Magnetic moments of HoGdAl6 (P63/mmc)

The starting structure is Materials Project mp-1224918.

VASP relaxed the atoms and the lattice in PBE+U, with PBE PAW potentials (Al, Gd, Ho_3), a 520 eV cutoff, Gaussian smearing of 0.1 eV, U = 6 eV on Gd f and 5×5×3 k-points along the computed cell's own vectors. The spins are collinear and spin–orbit coupling is left out, so no moment has an orbital part. An atom's moment is the part within a sphere round it, so the atoms' moments needn't add up to the cell's. In a test, a search of spin orders like the one below ended with antiparallel spins for three in four known antiferromagnets, and with parallel ones for seven in eight ferromagnets.

Computing times, on virtual CPUs of a shared Intel Xeon server
Method | k-points | Work | Runs | Total CPU time
PBE+U (VASP) | 5×5×3 | 1 cell of 16 atoms, relaxed | 5 | 45 min
A total includes any relaxation, mostly from another method's geometry, and further runs for band edges, spin states, other properties or references, whose cells and meshes can differ.

The 4f electrons of Ho are frozen in the core, as in Ho³⁺, so no computed moment includes theirs. By Hund's rules the free ion has 10 μB, from spin and orbit together, and a crystal's field can lower that. The PBE+U formation energy is against the pure elements, each relaxed by the same method, and has no fitted corrections. In a test on known compounds, such values lay typically 0.05 eV per atom from measured enthalpies, and over 0.18 in one case of ten. It doesn't show whether the crystal is stable against other compounds.

Property | Method and value
Net spin moment of the 16-atom cell, without the 4f electrons of Ho | PBE+U gives 0.00 μB
Formation energy | PBE+U gives −0.409 eV/atom
Volume | PBE+U gives 19.51 Å³ per atom

In PBE+U the state given has antiparallel spins that cancel, and no gap or one of under 0.1 eV. Its spins started with sizes of 7 μB on Gd. The crystal was first relaxed from a start with parallel spins, and one other pattern of signs was then tried at that geometry. That lay 10 meV per atom of Gd below the first state, so it was relaxed in its turn and is the one given. The first had parallel spins, with a net moment of 14.06 μB for this cell. An order that wasn't tried may lie lower. The relaxation kept the symmetry of the atoms and their starting spins. Any distortions of under 0.02 Å were then averaged out.

The crystal is hexagonal (P63/mmc). Its 16-atom cell in JSON:
{"lattice_angstrom": [[6.1321, 0.0, 0.0], [-3.0661, 5.3106, 0.0], [0.0, 0.0, 9.5876]], "species": ["Al", "Al", "Al", "Al", "Al", "Al", "Al", "Al", "Al", "Al", "Al", "Al", "Gd", "Gd", "Ho", "Ho"], "fractional": [[0.8173, 0.6347, 0.25], [0.3653, 0.1827, 0.25], [0.8173, 0.1827, 0.25], [0.1827, 0.3653, 0.75], [0.6347, 0.8173, 0.75], [0.1827, 0.8173, 0.75], [0.5, 0.5, 0.5], [0.5, 0.0, 0.5], [0.0, 0.5, 0.5], [0.5, 0.5, 0.0], [0.5, 0.0, 0.0], [0.0, 0.5, 0.0], [0.3333, 0.6667, 0.25], [0.6667, 0.3333, 0.75], [0.0, 0.0, 0.5], [0.0, 0.0, 0.0]]}

Spin moments in μB, without the 4f electrons of Ho, in the same order of atoms:
PBE+U: −0.01 −0.01 −0.01 0.01 0.01 0.01 0.00 0.00 0.00 0.00 0.00 0.00 6.93 −6.93 0.00 0.00